Relaxed structures: Mg3Cd5Se8

One point defect at a time was put into Mg3Cd5Se8: Se vacancy (site 1 of 6); Se vacancy (site 2 of 6); Se vacancy (site 4 of 6). The perfect cell has 32 atoms. Its lattice was held, and the atoms relaxed.

Mg3Cd5Se8 (Pm), relaxed in r2SCAN (VASP):
{"group": "Pm", "cell": {"a": 6.986, "b": 8.592, "c": 7.427, "beta": 90.03}, "sites": [["Cd", "1a", 0.5016, 0, 0.6703], ["Cd", "1a", 0.9976, 0, 0.335], ["Cd", "1b", 0.9987, 0.5, 0.3382], ["Cd", "2c", 0.4994, 0.2525, 0.1628], ["Mg", "1b", 0.5018, 0.5, 0.6692], ["Mg", "2c", 0.9995, 0.2519, 0.831], ["Se", "1a", 0.3786, 0, 0.3322], ["Se", "1a", 0.8831, 0, 0.6767], ["Se", "1b", 0.3799, 0.5, 0.3437], ["Se", "1b", 0.8706, 0.5, 0.6762], ["Se", "2c", 0.3684, 0.2568, 0.8271], ["Se", "2c", 0.8801, 0.2509, 0.1584]]}

Mg3Cd5Se8 (Pm), relaxed in PBEsol (VASP):
{"group": "Pm", "cell": {"a": 6.952, "b": 8.553, "c": 7.382, "beta": 90.01}, "sites": [["Cd", "1a", 0.5016, 0, 0.6694], ["Cd", "1a", 0.9979, 0, 0.335], ["Cd", "1b", 0.9988, 0.5, 0.3374], ["Cd", "2c", 0.4994, 0.252, 0.1633], ["Mg", "1b", 0.502, 0.5, 0.6684], ["Mg", "2c", 0.9996, 0.2515, 0.8315], ["Se", "1a", 0.3778, 0, 0.3322], ["Se", "1a", 0.8816, 0, 0.675], ["Se", "1b", 0.3788, 0.5, 0.341], ["Se", "1b", 0.8722, 0.5, 0.6747], ["Se", "2c", 0.3702, 0.2552, 0.8279], ["Se", "2c", 0.879, 0.2507, 0.1607]]}

A neutral Se vacancy (site 1 of 6) in Mg3Cd5Se8 (Pm), 32-atom cell, relaxed in r2SCAN (VASP):
31
Lattice="-6.984 0 -7.4251 6.9875 0 -7.4284 -6.9858 -8.5918 0.0016" pbc="T T T"
Se -2.565 -2.205 -13.615
Mg -0.118 -2.163 -13.022
Se -6.089 -8.544 -12.364
Mg -3.534 -4.306 -12.433
Se -2.743 -4.243 -9.981
Se -2.734 -0.049 -9.897
Se 4.572 -0.049 -9.883
Cd -7.042 -8.467 -9.836
Cd -0.065 -4.423 -9.846
Cd -6.663 -3.768 -9.814
Cd -4.151 -2.16 -8.869
Cd -3.455 -6.474 -8.691
Cd -10.436 -6.364 -8.695
Se 0.819 -2.153 -8.686
Cd 3.474 -2.163 -8.733
Se -6.133 -6.252 -8.632
Se -2.753 -2.208 -6.401
Mg -0.113 -2.164 -6.286
Se -9.553 -6.393 -6.165
Mg -6.966 -6.434 -6.176
Se -2.562 -6.384 -6.168
Mg 0.027 -6.429 -6.18
Cd -3.541 -8.577 -5.013
Mg -3.4 -4.248 -4.962
Se 0.864 -4.235 -5.048
Cd -3.361 -0.061 -4.955
Se 0.772 -0.06 -5.039
Se -6.025 -4.345 -4.93
Se -2.432 -4.236 -2.55
Cd 0.335 -0.54 -2.361
Se -6.13 -6.625 -1.207

A neutral Se vacancy (site 1 of 6) in Mg3Cd5Se8 (Pm), 32-atom cell, relaxed in PBEsol (VASP):
31
Lattice="-6.9511 0 -7.3816 6.9529 0 -7.3833 -6.952 -8.5529 0.0009" pbc="T T T"
Se -2.564 -2.182 -13.544
Mg -0.095 -2.148 -13
Mg -3.519 -4.283 -12.352
Se -6.043 -8.498 -12.278
Se -2.736 -4.22 -9.894
Cd -7.019 -8.439 -9.787
Cd -0.073 -4.391 -9.794
Se -2.73 -0.053 -9.831
Se 4.564 -0.052 -9.822
Cd -6.622 -3.753 -9.743
Cd -4.151 -2.148 -8.819
Cd 3.458 -2.15 -8.684
Cd -3.441 -6.455 -8.643
Cd -10.39 -6.338 -8.644
Se -6.099 -6.232 -8.604
Se 0.821 -2.141 -8.648
Se -2.767 -2.184 -6.38
Mg -0.126 -2.148 -6.251
Se -9.518 -6.377 -6.133
Mg -6.928 -6.413 -6.145
Se -2.563 -6.369 -6.137
Mg 0.028 -6.398 -6.149
Cd -3.52 -8.544 -4.976
Se 0.843 -4.207 -4.997
Se 0.779 -0.067 -4.986
Se -5.998 -4.331 -4.891
Mg -3.374 -4.226 -4.919
Cd -3.342 -0.063 -4.916
Se -2.399 -4.218 -2.506
Cd 0.339 -0.533 -2.341
Se -6.097 -6.59 -1.225

A neutral Se vacancy (site 2 of 6) in Mg3Cd5Se8 (Pm), 32-atom cell, relaxed in r2SCAN (VASP):
31
Lattice="-6.984 0 -7.4251 6.9875 0 -7.4284 -6.9858 -8.5918 0.0016" pbc="T T T"
Se -2.517 -2.15 -13.646
Mg -3.611 -4.296 -12.923
Se 0.826 -0.004 -12.426
Cd -6.94 -8.529 -9.856
Se -2.633 -8.404 -9.859
Se -2.633 -0.188 -9.859
Cd -7.002 -4.296 -9.834
Cd -0.608 -4.296 -9.73
Cd -3.17 -5.879 -8.783
Cd -3.17 -2.713 -8.783
Cd -10.545 -6.545 -8.71
Cd 3.427 -2.047 -8.713
Se -5.922 -6.383 -8.607
Se -5.922 -2.208 -8.607
Se 0.752 -2.196 -8.599
Se -9.504 -6.442 -6.218
Mg -6.881 -6.386 -6.182
Mg -6.881 -2.206 -6.182
Mg -0.029 -6.437 -6.137
Se -2.614 -6.327 -6.131
Se -2.614 -2.265 -6.131
Mg -0.029 -2.155 -6.137
Se -6.162 -8.588 -4.998
Cd -3.486 -8.57 -4.958
Se 0.909 -4.296 -4.973
Cd -3.486 -0.022 -4.958
Mg -3.61 -4.296 -4.867
Se -6.244 -4.296 -4.793
Se -2.676 -4.296 -2.474
Cd 0.044 -0.063 -2.431
Se -6.236 -6.396 -1.17

A neutral Se vacancy (site 2 of 6) in Mg3Cd5Se8 (Pm), 32-atom cell, relaxed in PBEsol (VASP):
31
Lattice="-6.9511 0 -7.3816 6.9529 0 -7.3833 -6.952 -8.5529 0.0009" pbc="T T T"
Se -2.51 -2.121 -13.573
Mg -3.562 -4.276 -12.779
Se 0.834 -0.005 -12.342
Cd -6.911 -8.487 -9.802
Se -2.618 -8.378 -9.796
Cd -6.965 -4.276 -9.778
Se -2.618 -0.175 -9.796
Cd -0.639 -4.276 -9.664
Cd -10.507 -6.505 -8.654
Cd -3.146 -5.867 -8.736
Cd -3.146 -2.686 -8.736
Cd 3.397 -2.048 -8.655
Se -5.873 -6.354 -8.581
Se -5.873 -2.199 -8.581
Se 0.738 -2.19 -8.573
Se -9.463 -6.432 -6.189
Mg -6.839 -6.357 -6.157
Mg -6.839 -2.196 -6.157
Mg -0.028 -6.407 -6.104
Se -2.618 -6.303 -6.106
Se -2.618 -2.25 -6.106
Mg -0.028 -2.145 -6.104
Se -6.119 -8.548 -4.959
Cd -3.465 -8.53 -4.923
Se 0.903 -4.276 -4.931
Cd -3.465 -0.023 -4.923
Mg -3.612 -4.276 -4.83
Se -6.247 -4.276 -4.739
Se -2.655 -4.276 -2.442
Cd 0.041 -0.066 -2.42
Se -6.215 -6.363 -1.189

A neutral Se vacancy (site 4 of 6) in Mg3Cd5Se8 (Pm), 32-atom cell, relaxed in r2SCAN (VASP):
31
Lattice="-6.984 0 -7.4251 6.9875 0 -7.4284 -6.9858 -8.5918 0.0016" pbc="T T T"
Se -2.512 -2.195 -13.538
Mg -3.461 -4.317 -12.383
Cd 0.426 0 -10.512
Cd -6.942 -4.285 -9.87
Se -2.634 -4.309 -9.936
Cd 0.044 -4.307 -9.872
Se -2.347 0 -9.945
Se 4.27 0 -9.902
Se 0.794 -2.077 -8.65
Cd -10.323 -6.494 -8.627
Se -6.192 -6.515 -8.648
Cd -3.533 -6.432 -8.593
Cd 3.452 -2.16 -8.595
Se -6.054 -2.094 -8.593
Cd -3.337 -2.098 -8.629
Mg 0.017 -6.188 -6.252
Mg -6.969 -2.404 -6.25
Mg -7.092 -6.519 -6.201
Mg -0.106 -2.073 -6.202
Se -2.514 -6.396 -6.111
Se -9.701 -6.532 -6.039
Se -2.715 -2.06 -6.041
Se -6.07 -4.413 -4.995
Mg -3.463 -4.275 -4.956
Se 0.916 -4.178 -4.997
Se 0.845 0 -4.998
Cd 3.498 0 -4.887
Cd -4.223 0 -4.8
Se -2.635 -4.283 -2.51
Cd -0.085 0 -2.497
Se -6.055 -6.498 -1.166

A neutral Se vacancy (site 4 of 6) in Mg3Cd5Se8 (Pm), 32-atom cell, relaxed in PBEsol (VASP):
31
Lattice="-6.9511 0 -7.3816 6.9529 0 -7.3833 -6.952 -8.5529 0.0009" pbc="T T T"
Se -2.49 -2.161 -13.464
Mg -3.444 -4.285 -12.31
Cd 0.407 0 -10.437
Se -2.61 -4.289 -9.859
Se -2.33 0 -9.89
Se 4.229 0 -9.87
Cd -6.904 -4.256 -9.801
Cd 0.048 -4.297 -9.802
Cd -10.289 -6.468 -8.591
Se -6.148 -6.492 -8.625
Cd -3.337 -2.085 -8.592
Se 0.804 -2.061 -8.626
Cd -3.502 -6.408 -8.541
Se -6.027 -2.072 -8.55
Cd 3.45 -2.145 -8.542
Mg -7.076 -6.485 -6.178
Mg 0.071 -6.258 -6.153
Mg -6.881 -2.295 -6.152
Mg -0.123 -2.068 -6.179
Se -2.491 -6.392 -6.081
Se -9.693 -6.521 -6.012
Se -2.741 -2.032 -6.013
Se -6.054 -4.389 -4.956
Se 0.898 -4.164 -4.957
Se 0.84 0 -4.968
Mg -3.445 -4.268 -4.927
Cd 3.475 0 -4.862
Cd -4.217 0 -4.79
Se -2.611 -4.264 -2.477
Cd -0.097 0 -2.492
Se -6.028 -6.481 -1.167
